Relaxed structures: WMo3S8

In WMo3S8, every Mo atom was replaced by V or Hf. Each began in the structure of WMo3S8, and the atoms and the lattice relaxed within its symmetry.

WMo3S8 (P-6m2), relaxed in LDA (VASP):
{"group": "P-6m2", "cell": {"a": 3.127, "c": 24.205}, "sites": [["Mo", "1a", 0, 0, 0], ["Mo", "2h", "1/3", "2/3", 0.2495], ["S", "2g", 0, 0, 0.1852], ["S", "2g", 0, 0, 0.3138], ["S", "2h", "1/3", "2/3", 0.0643], ["S", "2h", "1/3", "2/3", 0.4352], ["W", "1b", 0, 0, 0.5]]}

WV3S8 (P-6m2), spin-polarized, relaxed in rVV10 (our DFT code):
{"group": "P-6m2", "cell": {"a": 3.212, "c": 24.334}, "sites": [["S", "2g", 0, 0, 0.1865], ["S", "2g", 0, 0, 0.3093], ["S", "2h", "1/3", "2/3", 0.0614], ["S", "2h", "1/3", "2/3", 0.4349], ["V", "1a", 0, 0, 0], ["V", "2h", "1/3", "2/3", 0.2478], ["W", "1b", 0, 0, 0.5]]}

WV3S8 (P-6m2), spin-polarized, relaxed in LDA (VASP) (doubtful):
{"group": "P-6m2", "cell": {"a": 3.106, "c": 23.202}, "sites": [["S", "2g", 0, 0, 0.1837], ["S", "2g", 0, 0, 0.3097], ["S", "2h", "1/3", "2/3", 0.063], ["S", "2h", "1/3", "2/3", 0.4321], ["V", "1a", 0, 0, 0], ["V", "2h", "1/3", "2/3", 0.2468], ["W", "1b", 0, 0, 0.5]]}

WV3S8 (P-6m2), spin-polarized, relaxed in HSE06+D3(BJ) (our DFT code):
{"group": "P-6m2", "cell": {"a": 3.113, "c": 23.479}, "sites": [["S", "2g", 0, 0, 0.1862], ["S", "2g", 0, 0, 0.3115], ["S", "2h", "1/3", "2/3", 0.0627], ["S", "2h", "1/3", "2/3", 0.4334], ["V", "1a", 0, 0, 0], ["V", "2h", "1/3", "2/3", 0.2489], ["W", "1b", 0, 0, 0.5]]}

WHf3S8 (P-6m2), relaxed in rVV10 (our DFT code):
{"group": "P-6m2", "cell": {"a": 3.473, "c": 24.72}, "sites": [["Hf", "1a", 0, 0, 0], ["Hf", "2h", "1/3", "2/3", 0.2524], ["S", "2g", 0, 0, 0.188], ["S", "2g", 0, 0, 0.3172], ["S", "2h", "1/3", "2/3", 0.0646], ["S", "2h", "1/3", "2/3", 0.4392], ["W", "1b", 0, 0, 0.5]]}

WHf3S8 (P-6m2), relaxed in LDA (VASP):
{"group": "P-6m2", "cell": {"a": 3.374, "c": 24.058}, "sites": [["Hf", "1a", 0, 0, 0], ["Hf", "2h", "1/3", "2/3", 0.2522], ["S", "2g", 0, 0, 0.1869], ["S", "2g", 0, 0, 0.3181], ["S", "2h", "1/3", "2/3", 0.0656], ["S", "2h", "1/3", "2/3", 0.4384], ["W", "1b", 0, 0, 0.5]]}

WHf3S8 (P-6m2), relaxed in HSE06+D3(BJ) (our DFT code):
{"group": "P-6m2", "cell": {"a": 3.396, "c": 23.922}, "sites": [["Hf", "1a", 0, 0, 0], ["Hf", "2h", "1/3", "2/3", 0.2529], ["S", "2g", 0, 0, 0.187], ["S", "2g", 0, 0, 0.3189], ["S", "2h", "1/3", "2/3", 0.066], ["S", "2h", "1/3", "2/3", 0.4384], ["W", "1b", 0, 0, 0.5]]}

WV3S8 (P-6m2), held on the lattice of WMo3S8, spin-polarized, relaxed in r2SCAN+D3(BJ) (our DFT code):
{"group": "P-6m2", "cell": {"a": 3.168, "c": 24.723}, "sites": [["S", "2g", 0, 0, 0.1888], ["S", "2g", 0, 0, 0.3085], ["S", "2h", "1/3", "2/3", 0.0599], ["S", "2h", "1/3", "2/3", 0.4369], ["V", "1a", 0, 0, 0], ["V", "2h", "1/3", "2/3", 0.2486], ["W", "1b", 0, 0, 0.5]]}

WV3S8 (P-6m2), held on the lattice of WMo3S8, spin-polarized, relaxed in rVV10 (our DFT code):
{"group": "P-6m2", "cell": {"a": 3.215, "c": 24.876}, "sites": [["S", "2g", 0, 0, 0.1879], ["S", "2g", 0, 0, 0.3082], ["S", "2h", "1/3", "2/3", 0.0602], ["S", "2h", "1/3", "2/3", 0.4363], ["V", "1a", 0, 0, 0], ["V", "2h", "1/3", "2/3", 0.248], ["W", "1b", 0, 0, 0.5]]}

WV3S8 (P-6m2), held on the lattice of WMo3S8, spin-polarized, relaxed in LDA (VASP) (doubtful):
{"group": "P-6m2", "cell": {"a": 3.127, "c": 24.205}, "sites": [["S", "2g", 0, 0, 0.1861], ["S", "2g", 0, 0, 0.3071], ["S", "2h", "1/3", "2/3", 0.0605], ["S", "2h", "1/3", "2/3", 0.4352], ["V", "1a", 0, 0, 0], ["V", "2h", "1/3", "2/3", 0.2465], ["W", "1b", 0, 0, 0.5]]}

WV3S8 (P-6m2), held on the lattice of WMo3S8, spin-polarized, relaxed in HSE06+D3(BJ) (our DFT code):
{"group": "P-6m2", "cell": {"a": 3.114, "c": 23.818}, "sites": [["S", "2g", 0, 0, 0.1871], ["S", "2g", 0, 0, 0.3109], ["S", "2h", "1/3", "2/3", 0.0619], ["S", "2h", "1/3", "2/3", 0.4343], ["V", "1a", 0, 0, 0], ["V", "2h", "1/3", "2/3", 0.249], ["W", "1b", 0, 0, 0.5]]}
